Computed properties of AgScSe2 (I-42d)

AgScSe2 was built from CuInSe2 (I-42d) by replacing Cu by Ag, then replacing In by Sc.

Our DFT code relaxed the cell in r2SCAN, with our DFT code's soft PAW datasets, plane waves to 500 eV, Gaussian smearing of 0.02 eV. A copy was also relaxed with the hybrid HSE06 (our DFT code), PBEsol (our DFT code) and the machine-learned potential PET-MAD-S 1.6.

Computing times, on virtual CPUs of a shared Intel Xeon server
Method | k-points | One run
r2SCAN (our DFT code) | 6×6×6 | 2.1 min on 1 CPU
PBEsol (our DFT code) | 6×6×6 | 1.8 min on 1 CPU
r2SCAN+SOC (our DFT code) | 6×6×6 | 2.7 min on 2 CPUs
TASK (GPAW) | 6×6×6 | not given
r2SCANh (VASP) | 3×3×3 | not given
HSE06 (our DFT code) | 3×3×3 | 2.4 min on 1 CPU
PET-MAD-S 1.6 | n/a | under 1 s on 1 CPU
One run is the wall time to compute the 8-atom cell from scratch, at fixed geometry with those k-points, plus any analysis of its bands, orbitals and charges, which differs between methods. Semilocal runs correct the energies, forces and stresses of HSE06 (our DFT code) for a coarse k-mesh, and a single run's time leaves them out.

The HSE06 k-mesh is coarse, which can put its gap about 0.1 eV off.

Property | r2SCAN | HSE06 | PBEsol | PET-MAD-S 1.6
Band gap (eV) | 1.92 | 2.62 | 1.54 | n/a
Formation energy (eV/atom) | −1.149 | −1.170 | −0.925 | −1.132
Volume per atom (Å³) | 27.65 | 27.97 | 26.60 | 27.68
Bulk modulus (GPa) | n/a | n/a | 55 | n/a
Harmonic-mean electron mass (m_e) | 1.046 | 0.933 | 0.950 | n/a
Harmonic-mean hole mass (m_e) | n/a | 1.48 | 1.14 | n/a
Mean electronic permittivity | n/a | n/a | 7.54 | n/a
Shear modulus (GPa) | n/a | n/a | 7 | n/a

In r2SCAN the gap is indirect; the valence edge is mainly Se p and Ag d; the conduction edge is mainly Sc d.

At 0 K, r2SCAN finds no imaginary vibration at the zone centre, though PBEsol finds a vibration that is very soft or unstable.

The crystal is tetragonal (I-42d). Its primitive cell in extended XYZ format, in Å:
8
Lattice="-3.0237 3.0237 6.0478 3.0237 -3.0237 6.0478 3.0237 3.0237 -6.0478" pbc="T T T"
Ag 0 3.024 3.024
Ag 0 0 0
Se 1.512 1.425 4.536
Se 4.449 1.512 1.512
Se 1.512 1.598 -1.512
Se -1.425 1.512 7.56
Sc 3.024 0 3.024
Sc 0 0 6.048

Sc has 4 Se at 2.57 Å; Ag has 4 Se at 2.67 Å.